Computed properties of InCuF2Cl2 (P4mm)

InCuF2Cl2 was modelled from LuCuF2Cl2 (P4mm; itself made from CaFCl by substitution) by replacing Lu by In.

Method
The DFT code relaxed the cell in PBE+D3(BJ), with the DFT code's soft PAW datasets, plane waves to 420 eV, Gaussian smearing of 0.1 eV. A copy was also relaxed with r2SCAN+rVV10.

Computing times, on virtual CPUs of a shared Intel Xeon (Granite Rapids) server
Method | k-points | One run
PBE+D3(BJ) | 10×10×5 | 73 s on 1 CPU
r2SCAN+rVV10 | 10×10×5 | 68 s on 1 CPU
HSEsol | 6×6×3 | 2.1 min on 2 CPUs
One run is the wall time to compute the 6-atom cell from scratch, at fixed geometry with those k-points, plus any analysis of its bands, orbitals and charges, which differs between methods.

A machine-learned potential finds that this structure, once disturbed, distorts and gains at least 163 meV per atom. The density of states is a broadened average over interpolated bands, and can be 20% or more from the value at the Fermi level itself.

Structure
The crystal is tetragonal (P4mm). Its primitive cell in POSCAR format:
InCuF2Cl2
1.0
3.6234 0 0
0 3.6234 0
0 0 7.7836
F Cl Cu In
2 2 1 1
Direct
0.5 0 0.0432
0 0.5 0.0432
0.5 0.5 0.6919
0 0 0.3685
0 0 0.6772
0.5 0.5 0.1762

Properties
Property | Method and value
Formation energy (eV/atom) | PBE+D3(BJ) gives −1.279, r2SCAN+rVV10 gives −1.545
Volume per atom (Å³) | PBE+D3(BJ) gives 17.03, r2SCAN+rVV10 gives 16.25
Density of states at E_F (states/eV per atom) | PBE+D3(BJ) gives 0.22, r2SCAN+rVV10 gives 0.20

It has no band gap in PBE+D3(BJ), and the states at the Fermi level are mainly Cu d and Cl p.